Crystal record: Cd3Zn3S5Se (Cm)

The starting structure is that of ZnS (R3m), with 1/6 of the S replaced by Se and 1/2 of the Zn replaced by Cd in one ordered arrangement.

Method
PBEsol: plane-wave DFT (GPAW), gave the structure
PBE0@PBE: hybrid DFT (GPAW), at the PBEsol geometry
PET-OMAD-S: machine-learned potential, relaxed for itself

Computing times, on virtual CPUs of a shared server
Method | k-points | One run
PBEsol (GPAW) | 7×4×7 | 5.6 min on 8 CPUs
GLLB-SC (GPAW) | 7×4×7 | 6 min on 4 CPUs
PBE0@PBE (GPAW) | 4×2×4 | 10 min on 6 CPUs
PET-OMAD-S | n/a | under 1 s on 1 CPU
One run is the wall time to compute the 12-atom cell from scratch, at fixed geometry with those k-points, plus any analysis of its bands, orbitals and charges, which differs between methods.

The formation energy's elemental references include the S8 molecule.

Structure
The crystal is monoclinic (Cm). Its primitive cell in extended XYZ format, in Å:
12
Lattice="-3.9689 0 0 0 -0.8172 6.8602 1.9845 9.8436 0.0001" pbc="T T T"
S -1.984 6.528 6.436
S 0 3.503 5.047
S -1.984 0.316 5.83
S 0 6.96 3.284
S 0 0.63 2.39
Zn -1.984 2.623 6.025
Zn 0 5.848 5.327
Zn 0 2.922 2.752
Se -1.984 3.77 1.605
Cd -1.984 -0.401 3.464
Cd 0 -0.81 6.828
Cd -1.984 6.346 1.892

Properties
Band gap (eV): PBEsol gives 1.23, PBE0@PBE gives 3.07
Formation energy (eV/atom): PBEsol gives −0.690, PET-OMAD-S gives −0.687
Volume per atom (Å³): PBEsol gives 22.33, PET-OMAD-S gives 22.40
Bulk modulus (GPa): PET-OMAD-S gives 64
Harmonic-mean electron mass (m_e): PBEsol gives 0.128
Harmonic-mean hole mass (m_e): PBEsol gives 0.33

In PBEsol the gap is direct; the conduction edge is mainly S s and Zn s.

Stability
At 0 K, PET-OMAD-S finds no imaginary vibration in a supercell of 48 atoms.